Relaxed structures: LaCo2GeSi

In LaCo2GeSi, every La atom was replaced by Ce, Gd or Lu. Each began in the structure of LaCo2GeSi, and the atoms and the lattice relaxed within its symmetry.

LuCo2GeSi (I4mm), held on the lattice of LaCo2GeSi, relaxed in PBE (VASP):
{"group": "I4mm", "cell": {"a": 4.017, "c": 10.339}, "sites": [["Co", "4b", 0, 0.5, 0.2431], ["Ge", "2a", 0, 0, 0.3731], ["Lu", "2a", 0, 0, 0.0074], ["Si", "2a", 0, 0, 0.6332]]}
